Relaxed structures: CaGa

The amount of Sn in CaGa was varied, by putting it in place of one Ga atom in cells of 24, 16 and 8 atoms. In each cell the atoms and the lattice relaxed.

Sn substituting for Ga in CaGa (Cmcm), 8.33% Sn, relaxed in PBEsol (VASP):
{"group": "Imm2", "cell": {"a": 8.726, "b": 12.163, "c": 11.449}, "sites": [["Ca", "2a", 0, 0, 0.5202], ["Ca", "2b", 0, 0.5, 0.0252], ["Ca", "4c", 0.2484, 0.5, 0.7263], ["Ca", "4d", 0, 0.1675, 0.0206], ["Ca", "4d", 0, 0.3285, 0.5205], ["Ca", "8e", 0.2433, 0.3278, 0.2291], ["Ga", "2b", 0, 0.5, 0.3078], ["Ga", "4c", 0.2424, 0.5, 0.4461], ["Ga", "4d", 0, 0.1593, 0.308], ["Ga", "4d", 0, 0.3368, 0.8079], ["Ga", "8e", 0.2486, 0.3361, 0.9425], ["Sn", "2a", 0, 0, 0.8013]]}

Sn substituting for Ga in CaGa (Cmcm), 12.5% Sn, relaxed in PBEsol (VASP):
16
Lattice="-2.0816 5.682 -4.3405 2.0816 -5.682 -4.3405 -8.3293 -0.0008 0" pbc="T T T"
Ga -8.332 0.762 -7.614
Ga -4.162 0.811 -7.535
Ca -4.168 -4.014 -5.426
Ca 0.004 -4.033 -5.426
Ga -4.148 -0.765 -5.426
Ga -0.016 -0.749 -5.426
Ca -6.286 1.608 -5.426
Ca -2.044 1.657 -5.426
Ca -6.294 -1.656 -3.305
Ca -2.035 -1.657 -3.293
Ga -4.162 0.811 -3.316
Ga -8.332 0.762 -3.237
Ca -8.375 4.026 -3.205
Ca -4.117 4.025 -3.218
Sn -4.169 -0.839 -1.085
Ga 0.004 -0.756 -1.085

Sn substituting for Ga in CaGa (Cmcm), 25% Sn, relaxed in PBEsol (VASP):
8
Lattice="4.4494 -0.0045 4.2823 -4.4494 0.0045 4.2823 2.2316 -5.5982 0" pbc="T T T"
Ga 2.229 -4.81 1.162
Ca 4.497 -4.052 3.212
Ca -0.034 -3.987 3.212
Ga -0.006 -0.738 3.212
Ga 2.229 -4.81 5.262
Ca 2.225 -1.594 5.346
Ca -2.225 -1.59 5.36
Sn 0.01 -0.813 7.494
